Monoclinic Y6P3Te2S from first principles

This crystal was derived from Y2PTe (R-3m) by replacing 33.3% of the Te by S in an ordered pattern.

We optimised the atoms and lattice with plane-wave r2SCAN, keeping the symmetry. For comparison we relaxed it with the hybrid HSE06, PBEsol and the machine-learned potential PET-OMAD-S.

Computing times, on virtual CPUs of a shared Intel Xeon server
Method | k-points | One run
r2SCAN | 6×6×5 | 3.7 min on 1 CPU
PBEsol | 6×6×5 | 2.1 min on 1 CPU
r2SCAN+rVV10 | 6×6×5 | 86 s on 4 CPUs
HSE06 | 6×6×5 | 2.4 min on 8 CPUs
PET-OMAD-S | n/a | under 1 s on 1 CPU
One run is the wall time to compute the 12-atom cell from scratch, at fixed geometry with those k-points, plus any analysis of its bands, orbitals and charges, which differs between methods.

The formation energy's elemental references include orthorhombic P and the S8 molecule. HSE06 tends to make a metal's bands too wide and its moments too large, so a GGA is often nearer to measurement. The density of states is a broadened average over interpolated bands, and can be 20% or more from the value at the Fermi level itself.

The crystal is monoclinic, C2/m (No. 12), with a = 7.083 Å, b = 12.251 Å, c = 7.238 Å, β = 109.0°. Its sites are P 4g (0, 0.1713, 0), 2b (0, 1/2, 0); Y 8j (0.248, 0.3408, 0.220), 4i (0.224, 0, 0.219); S 2c (0, 0, 1/2); Te 4h (0, 0.3340, 1/2).

Formation energy (eV/atom): r2SCAN gives −1.908, HSE06 gives −1.877, PBEsol gives −1.721, PET-OMAD-S gives −1.722
Volume per atom (Å³): r2SCAN gives 24.74, HSE06 gives 24.45, PBEsol gives 23.76, PET-OMAD-S gives 23.65
Bulk modulus (GPa): PBEsol gives 83, PET-OMAD-S gives 77
Density of states within 0.4 eV of E_F (states/eV per atom): r2SCAN gives 0.33, HSE06 gives 0.29, PBEsol gives 0.34
Shear modulus (GPa): PBEsol gives 51, PET-OMAD-S gives 50
Debye temperature from elasticity (K): PBEsol gives 357, PET-OMAD-S gives 351

It has no band gap in r2SCAN, and the states at the Fermi level are mainly Y d. It has none in HSE06 either.

At 0 K, r2SCAN finds no imaginary vibration at the zone centre. Its r2SCAN energy of mixing from Y2PTe and Y2PS in the R-3m structure is +32 meV/atom.